Relaxed structures: Bi3Sb3Se2Te7

In Bi3Sb3Se2Te7, one Te atom in 21 (site 7 of 7) was replaced by S or Br. All runs used one cell of 45 atoms, in which the atoms and the lattice relaxed.

Bi3Sb3Se2Te7 (P3m1), relaxed in LDA (CP2K):
{"group": "P3m1", "cell": {"a": 4.273, "c": 29.362}, "sites": [["Bi", "1a", 0, 0, 0.4087], ["Bi", "1b", "1/3", "2/3", 0.2689], ["Bi", "1c", "2/3", "1/3", 0.7363], ["Sb", "1a", 0, 0, 0.5993], ["Sb", "1b", "1/3", "2/3", 0.0596], ["Sb", "1c", "2/3", "1/3", 0.9266], ["Se", "1b", "1/3", "2/3", 0.4594], ["Se", "1b", "1/3", "2/3", 0.8783], ["Te", "1a", 0, 0, 0.2088], ["Te", "1a", 0, 0, 0.7964], ["Te", "1a", 0, 0, 0.993], ["Te", "1b", "1/3", "2/3", 0.666], ["Te", "1c", "2/3", "1/3", 0.1177], ["Te", "1c", "2/3", "1/3", 0.339], ["Te", "1c", "2/3", "1/3", 0.542]]}

S substituting for Te (site 7 of 7) in Bi3Sb3Se2Te7 (P3m1), 1 in 21, relaxed in r2SCAN+D3(BJ) (our DFT code):
{"group": "P31m", "cell": {"a": 7.396, "c": 30.653}, "sites": [["Bi", "1a", 0, 0, 0.7297], ["Bi", "2b", "1/3", "2/3", 0.7298], ["Bi", "3c", 0, 0.3332, 0.5929], ["Bi", "3c", 0, 0.6839, 0.2685], ["S", "1a", 0, 0, 0.3265], ["Sb", "1a", 0, 0, 0.9427], ["Sb", "2b", "1/3", "2/3", 0.9425], ["Sb", "3c", 0, 0.3317, 0.3956], ["Sb", "3c", 0, 0.6672, 0.0721], ["Se", "1a", 0, 0, 0.118], ["Se", "1a", 0, 0, 0.5442], ["Se", "2b", "1/3", "2/3", 0.1178], ["Se", "2b", "1/3", "2/3", 0.5449], ["Te", "2b", "1/3", "2/3", 0.3347], ["Te", "3c", 0, 0.3332, 0.7876], ["Te", "3c", 0, 0.3334, 0.0072], ["Te", "3c", 0, 0.3403, 0.2107], ["Te", "3c", 0, 0.6541, 0.4507], ["Te", "3c", 0, 0.6664, 0.6611], ["Te", "3c", 0, 0.6666, 0.8867]]}

S substituting for Te (site 7 of 7) in Bi3Sb3Se2Te7 (P3m1), 1 in 21, relaxed in rVV10 (our DFT code):
{"group": "P31m", "cell": {"a": 7.572, "c": 30.304}, "sites": [["Bi", "1a", 0, 0, 0.7305], ["Bi", "2b", "1/3", "2/3", 0.7306], ["Bi", "3c", 0, 0.333, 0.5903], ["Bi", "3c", 0, 0.6805, 0.2678], ["S", "1a", 0, 0, 0.3315], ["Sb", "1a", 0, 0, 0.9409], ["Sb", "2b", "1/3", "2/3", 0.9407], ["Sb", "3c", 0, 0.3251, 0.397], ["Sb", "3c", 0, 0.6673, 0.0746], ["Se", "1a", 0, 0, 0.1222], ["Se", "1a", 0, 0, 0.5402], ["Se", "2b", "1/3", "2/3", 0.1218], ["Se", "2b", "1/3", "2/3", 0.5407], ["Te", "2b", "1/3", "2/3", 0.3341], ["Te", "3c", 0, 0.3332, 0.7899], ["Te", "3c", 0, 0.3335, 0.0075], ["Te", "3c", 0, 0.3423, 0.2086], ["Te", "3c", 0, 0.657, 0.4534], ["Te", "3c", 0, 0.6664, 0.6603], ["Te", "3c", 0, 0.6667, 0.8835]]}

S substituting for Te (site 7 of 7) in Bi3Sb3Se2Te7 (P3m1), 1 in 21, relaxed in LDA (CP2K):
{"group": "P31m", "cell": {"a": 7.372, "c": 29.283}, "sites": [["Bi", "1a", 0, 0, 0.7302], ["Bi", "2b", "1/3", "2/3", 0.7304], ["Bi", "3c", 0, 0.3328, 0.5896], ["Bi", "3c", 0, 0.6781, 0.2675], ["S", "1a", 0, 0, 0.3347], ["Sb", "1a", 0, 0, 0.9414], ["Sb", "2b", "1/3", "2/3", 0.9411], ["Sb", "3c", 0, 0.3209, 0.3968], ["Sb", "3c", 0, 0.6673, 0.0752], ["Se", "1a", 0, 0, 0.124], ["Se", "1a", 0, 0, 0.5384], ["Se", "2b", "1/3", "2/3", 0.1237], ["Se", "2b", "1/3", "2/3", 0.5387], ["Te", "2b", "1/3", "2/3", 0.3337], ["Te", "3c", 0, 0.3333, 0.7909], ["Te", "3c", 0, 0.3336, 0.0082], ["Te", "3c", 0, 0.343, 0.207], ["Te", "3c", 0, 0.6578, 0.4545], ["Te", "3c", 0, 0.6664, 0.6598], ["Te", "3c", 0, 0.6668, 0.8827]]}

Br substituting for Te (site 7 of 7) in Bi3Sb3Se2Te7 (P3m1), 1 in 21, relaxed in r2SCAN+D3(BJ) (our DFT code):
{"group": "P31m", "cell": {"a": 7.463, "c": 30.367}, "sites": [["Bi", "1a", 0, 0, 0.7305], ["Bi", "2b", "1/3", "2/3", 0.7305], ["Bi", "3c", 0, 0.3335, 0.5939], ["Bi", "3c", 0, 0.6605, 0.2636], ["Br", "1a", 0, 0, 0.3304], ["Sb", "1a", 0, 0, 0.9424], ["Sb", "2b", "1/3", "2/3", 0.9425], ["Sb", "3c", 0, 0.3448, 0.3995], ["Sb", "3c", 0, 0.6664, 0.0709], ["Se", "1a", 0, 0, 0.1168], ["Se", "1a", 0, 0, 0.5452], ["Se", "2b", "1/3", "2/3", 0.1166], ["Se", "2b", "1/3", "2/3", 0.5458], ["Te", "2b", "1/3", "2/3", 0.3339], ["Te", "3c", 0, 0.3333, 0.7881], ["Te", "3c", 0, 0.3334, 0.0072], ["Te", "3c", 0, 0.3358, 0.2069], ["Te", "3c", 0, 0.6609, 0.4534], ["Te", "3c", 0, 0.6665, 0.6613], ["Te", "3c", 0, 0.6667, 0.8872]]}

Br substituting for Te (site 7 of 7) in Bi3Sb3Se2Te7 (P3m1), 1 in 21, relaxed in rVV10 (our DFT code):
{"group": "P31m", "cell": {"a": 7.626, "c": 30.227}, "sites": [["Bi", "1a", 0, 0, 0.7318], ["Bi", "2b", "1/3", "2/3", 0.7315], ["Bi", "3c", 0, 0.3336, 0.5921], ["Bi", "3c", 0, 0.6619, 0.2631], ["Br", "1a", 0, 0, 0.3318], ["Sb", "1a", 0, 0, 0.9396], ["Sb", "2b", "1/3", "2/3", 0.9397], ["Sb", "3c", 0, 0.3416, 0.4017], ["Sb", "3c", 0, 0.6662, 0.0726], ["Se", "1a", 0, 0, 0.12], ["Se", "1a", 0, 0, 0.5419], ["Se", "2b", "1/3", "2/3", 0.1195], ["Se", "2b", "1/3", "2/3", 0.5428], ["Te", "2b", "1/3", "2/3", 0.3343], ["Te", "3c", 0, 0.3331, 0.0067], ["Te", "3c", 0, 0.3334, 0.7905], ["Te", "3c", 0, 0.3357, 0.2053], ["Te", "3c", 0, 0.6625, 0.4568], ["Te", "3c", 0, 0.6666, 0.8833], ["Te", "3c", 0, 0.6668, 0.6611]]}

Br substituting for Te (site 7 of 7) in Bi3Sb3Se2Te7 (P3m1), 1 in 21, relaxed in LDA (CP2K):
{"group": "P31m", "cell": {"a": 7.435, "c": 29.023}, "sites": [["Bi", "1a", 0, 0, 0.7319], ["Bi", "2b", "1/3", "2/3", 0.732], ["Bi", "3c", 0, 0.3338, 0.5918], ["Bi", "3c", 0, 0.6614, 0.2619], ["Br", "1a", 0, 0, 0.3321], ["Sb", "1a", 0, 0, 0.9407], ["Sb", "2b", "1/3", "2/3", 0.9406], ["Sb", "3c", 0, 0.3424, 0.4014], ["Sb", "3c", 0, 0.6664, 0.0731], ["Se", "1a", 0, 0, 0.1218], ["Se", "1a", 0, 0, 0.5404], ["Se", "2b", "1/3", "2/3", 0.1219], ["Se", "2b", "1/3", "2/3", 0.5406], ["Te", "2b", "1/3", "2/3", 0.3337], ["Te", "3c", 0, 0.3332, 0.7923], ["Te", "3c", 0, 0.3334, 0.0075], ["Te", "3c", 0, 0.3363, 0.2023], ["Te", "3c", 0, 0.6624, 0.4584], ["Te", "3c", 0, 0.6665, 0.6609], ["Te", "3c", 0, 0.6667, 0.8825]]}
